FeBiTe (P21/c)

This crystal was built from FeAsTe (P21/c) by replacing As by Bi.

We optimised the atoms and lattice with plane-wave HSE06 in our DFT code, keeping the symmetry. For comparison we relaxed it with r2SCAN (our DFT code), LDA+U (VASP; U = 5.3 eV on Fe d) and the machine-learned potential PET-OMat-S.

Computing times, on virtual CPUs of a shared AMD EPYC server
Method | k-points | One run
HSE06 (our DFT code) | 4×4×4 | 67 s on 4 CPUs
r2SCAN (our DFT code) | 4×4×4 | 71 s on 1 CPU
LDA+U (VASP) | 4×4×4 | not given
MS0 (VASP) | 4×4×4 | not given
LAK (VASP) | 4×4×4 | not given
PBE0 (our DFT code) | 3×3×3 | 91 s on 2 CPUs
PET-OMat-S | n/a | under 1 s on 1 CPU
One run is the wall time to compute the 12-atom cell from scratch, at fixed geometry with those k-points, plus any analysis of its bands, orbitals and charges, which differs between methods. Semilocal runs correct the energies, forces and stresses of PBE0 (our DFT code) for a coarse k-mesh, and a single run's time leaves them out.

The properties listed below are for a state with no moment on Fe. Spin-orbit coupling is left out of the properties listed below, though the crystal holds Bi and Te.

Monoclinic, P21/c (No. 14), with a = 6.608 Å, b = 6.495 Å, c = 6.601 Å, β = 115.5°
Fe 4e (0.288, 0.009, 0.294)
Bi 4e (0.860, 0.146, 0.124)
Te 4e (0.352, 0.363, 0.171)

At 0 K, HSE06 finds no imaginary vibration at the zone centre. In HSE06 it is unstable against its elements.

Property | Method and value
Band gap (eV) | HSE06 gives 0.69, r2SCAN gives 0.42, LDA+U gives 0.05
Formation energy (eV/atom) | HSE06 gives 0.327, r2SCAN gives 0.163, PET-OMat-S gives 0.018
Volume per atom (Å³) | HSE06 gives 21.32, r2SCAN gives 21.75, LDA+U gives 20.82, PET-OMat-S gives 21.91
Bulk modulus (GPa) | PET-OMat-S gives 88
Harmonic-mean hole mass (m_e) | r2SCAN gives 0.51
Shear modulus (GPa) | PET-OMat-S gives 53
Debye temperature from elasticity (K) | PET-OMat-S gives 272

In HSE06 the gap is indirect. PBE0 typically makes a semiconductor's gap 0.5 eV too wide. The hybrid PBE0 in our DFT code disagrees on the band gap, giving 1.35 eV. PBEsol in our DFT code disagrees on the shear modulus, giving 72 GPa.